Trigonal YNdO3 from first principles

This crystal was derived from LaNdO3 (P3m1; itself made from La2O3 by substitution) by replacing La by Y.

We optimised the atoms and lattice with plane-wave PBE in VASP, keeping the symmetry. For comparison we relaxed it with the machine-learned potential MACE-MPA-0.

Computing times, on virtual CPUs of a shared server
Method | k-points | One run
PBE (VASP) | 7×7×4 | 4.4 min on 2 CPUs
MACE-MPA-0 | n/a | under 1 s on 1 CPU
One run is the wall time to compute the 5-atom cell from scratch, at fixed geometry with those k-points, plus any analysis of its bands, orbitals and charges, which differs between methods.

PBE: Without U the 4f levels lie too near the Fermi level. The spins were started parallel, and another order may lie lower.

{"space_group": "P3m1 (No. 156)", "abc_angstrom": [3.738, 3.738, 6.012], "angles": [90, 90, 120], "sites": [["O", "1b", 0.3333, 0.6667, 0.3635], ["O", "1a", 0, 0, 0.656], ["O", "1c", 0.6667, 0.3333, 0.9966], ["Y", "1b", 0.3333, 0.6667, 0.7439], ["Nd", "1a", 0, 0, 0.24]]}

Nd has 7 O at 2.28 to 2.61 Å; Y has 7 O at 2.22 to 2.64 Å.

Property | PBE | MACE-MPA-0
Band gap (eV) | 0.52 | n/a
Formation energy (eV/atom) | −3.421 | −3.559
Spin moment per atom (μB) | 0.60 | n/a
Volume per atom (Å³) | 14.55 | 14.80
Bulk modulus (GPa) | n/a | 130

In PBE the valence edge is mainly Nd f; the conduction edge is mainly Nd f.

At 0 K, MACE-MPA-0 finds no imaginary vibration in a supercell of 40 atoms.